Relaxed structures: Cd2ZnS2Se

In Cd2ZnS2Se, every Cd atom was replaced by Hg or Pb. Each began in the structure of Cd2ZnS2Se, and the atoms and the lattice relaxed within its symmetry.

Pb2ZnS2Se (I-4m2), held on the lattice of Cd2ZnS2Se, relaxed in PBEsol (Quantum ESPRESSO):
{"group": "I-4m2", "cell": {"a": 4.049, "c": 17.437}, "sites": [["Pb", "4e", 0, 0, 0.3539], ["S", "4f", 0, 0.5, 0.051], ["Se", "2d", 0, 0.5, 0.75], ["Zn", "2a", 0, 0, 0]]}
